Computed properties of TiInO3 (R3c)

TiInO3 was built from Ru2O3 (P-1; itself made from V2O3 by substitution) by replacing Ru by Ti, then replacing 50% of the Ti by In in an ordered pattern.

Method
The DFT code relaxed the cell in PBE, with the DFT code's soft PAW datasets, plane waves to 420 eV, Gaussian smearing of 0.1 eV. A copy was also relaxed with the machine-learned potential MACE-MPA-0.

Computing times, on virtual CPUs of a shared Intel Xeon (Granite Rapids) server
Method | k-points | One run
PBE | 7×7×7 | 47 s on 1 CPU
r2SCAN | 7×7×7 | 31 s on 1 CPU
HSE06 | 4×4×4 | 3.6 min on 1 CPU
MACE-MPA-0 | n/a | under 1 s on 1 CPU
One run is the wall time to compute the 10-atom cell from scratch, at fixed geometry with those k-points, plus any analysis of its bands, orbitals and charges, which differs between methods.

A machine-learned potential finds that this structure, once disturbed, distorts and gains at least 68 meV per atom. The density of states is a broadened average over interpolated bands, and can be 20% or more from the value at the Fermi level itself.

Structure
{"space_group": "R3c (No. 161, hexagonal axes)", "abc_angstrom": [5.523, 5.523, 13.67], "angles": [90, 90, 120], "sites": [["O", "18b", 0.325, 0.0829, 0.2553], ["In", "6a", 0, 0, 0.1238], ["Ti", "6a", 0, 0, 0.3602]]}

Properties
Property | Method and value
Formation energy (eV/atom) | PBE gives −2.126, MACE-MPA-0 gives −2.322
Volume per atom (Å³) | PBE gives 12.04, MACE-MPA-0 gives 11.83
Bulk modulus (GPa) | MACE-MPA-0 gives 157
Density of states within 0.4 eV of E_F (states/eV per atom) | PBE gives 0.38

It has no band gap in PBE, and the states at the Fermi level are mainly In s and Ti d.

Stability
At 0 K, MACE-MPA-0 finds no imaginary vibration in a supercell of 80 atoms.